Relaxed structures: HfNb3O8

In HfNb3O8, every Nb atom was replaced by V, Zr, Mo or Ta. Each began in the structure of HfNb3O8, and the atoms and the lattice relaxed within its symmetry.

HfZr3O8 (Immm), held on the lattice of HfNb3O8, relaxed in PBE (Quantum ESPRESSO):
{"group": "Immm", "cell": {"a": 6.121, "b": 6.871, "c": 6.97}, "sites": [["Hf", "2b", 0, 0.5, 0.5], ["O", "4i", 0, 0, 0.3014], ["O", "4j", 0, 0.5, 0.1999], ["O", "8n", 0.2485, 0.3022, 0.5], ["Zr", "2a", 0, 0, 0], ["Zr", "4f", 0.2499, 0.5, 0]]}
